Relaxed structures: Ba2ErNbO6

In Ba2ErNbO6, every Ba atom was replaced by Ca, Sr or Pb. Each began in the structure of Ba2ErNbO6, and the atoms and the lattice relaxed within its symmetry.

Ba2ErNbO6 (Fm-3m), spin-polarized, relaxed in PBEsol (VASP):
{"group": "Fm-3m", "cell": {"a": 8.385}, "sites": [["Ba", "8c", 0.25, 0.25, 0.25], ["Er", "4a", 0, 0, 0], ["Nb", "4b", 0, 0, 0.5], ["O", "24e", 0, 0, 0.263]]}

Ba2ErNbO6 (Fm-3m), spin-polarized, relaxed in r2SCAN (VASP):
{"group": "Fm-3m", "cell": {"a": 8.425}, "sites": [["Ba", "8c", 0.25, 0.25, 0.25], ["Er", "4a", 0, 0, 0], ["Nb", "4b", 0, 0, 0.5], ["O", "24e", 0, 0, 0.2632]]}

Pb2ErNbO6 (Fm-3m), spin-polarized, unstable to distortion according to a learned potential, relaxed in r2SCAN (VASP):
{"group": "Fm-3m", "cell": {"a": 8.341}, "sites": [["Er", "4a", 0, 0, 0], ["Nb", "4b", 0, 0, 0.5], ["O", "24e", 0, 0, 0.2626], ["Pb", "8c", 0.25, 0.25, 0.25]]}
